Computed properties of Cd2HgAsI3 (Pm)

The starting structure is a calculated one, made by putting other elements into a structure from the Materials Project or the Crystallography Open Database and relaxing it with the learned potential PET-OMat.

How was it computed?
The geometry is from r2SCAN (our DFT code, 500 eV cutoff) under symmetry constraints. Single-point runs followed with the hybrid HSE06 (our DFT code). Values from PBEsol (our DFT code) follow a separate relaxation.

Computing times, on virtual CPUs of a shared AMD EPYC server
Method | k-points | One run
r2SCAN (our DFT code) | 4×6×4 | 1.7 min on 1 CPU
PBEsol (our DFT code) | 4×6×4 | 56 s on 1 CPU
r2SCAN+D3(BJ) (our DFT code) | 4×6×4 | 80 s on 1 CPU
HSE06 (our DFT code) | 2×3×2 | 62 s on 1 CPU
DD-r2SCANH (VASP) | 2×3×2 | not given
One run is the wall time to compute the 7-atom cell from scratch, at fixed geometry with those k-points, plus any analysis of its bands, orbitals and charges, which differs between methods. One run of DD-r2SCANH (VASP) leaves out the run for its permittivity.

Spin-orbit coupling is left out of the properties listed below, though the crystal holds Hg and I. The formation energy's elemental references include the I2 molecule.

Where are the atoms?
The crystal is monoclinic, Pm (No. 6), with a = 7.518 Å, b = 4.607 Å, c = 7.875 Å, β = 90.1°. Its sites are As 1b (0.081, 1/2, 0.892); Cd 1b (0.938, 1/2, 0.593), 1b (0.426, 1/2, 0.865); I 1a (0.575, 0, 0.042), 1a (0.072, 0, 0.404), 1b (0.569, 1/2, 0.533); Hg 1a (0.009, 0, 0.002).

What is known of its stability?
At 0 K, r2SCAN finds a vibration that is very soft or unstable.

What does the calculation predict?
Property | Method and value
Band gap (eV) | r2SCAN gives 1.26, HSE06 gives 1.71, PBEsol gives 0.79
Formation energy (eV/atom) | r2SCAN gives −0.574, PBEsol gives −0.467
Volume per atom (Å³) | r2SCAN gives 38.97, PBEsol gives 37.27
Bulk modulus (GPa) | PBEsol gives 15

In r2SCAN the gap is direct. BEEF-vdW in the program VASP disagrees on the volume per atom, giving 41.98 Å³. The hybrid DD-r2SCANH in the program VASP disagrees on the band gap, giving 2.17 eV.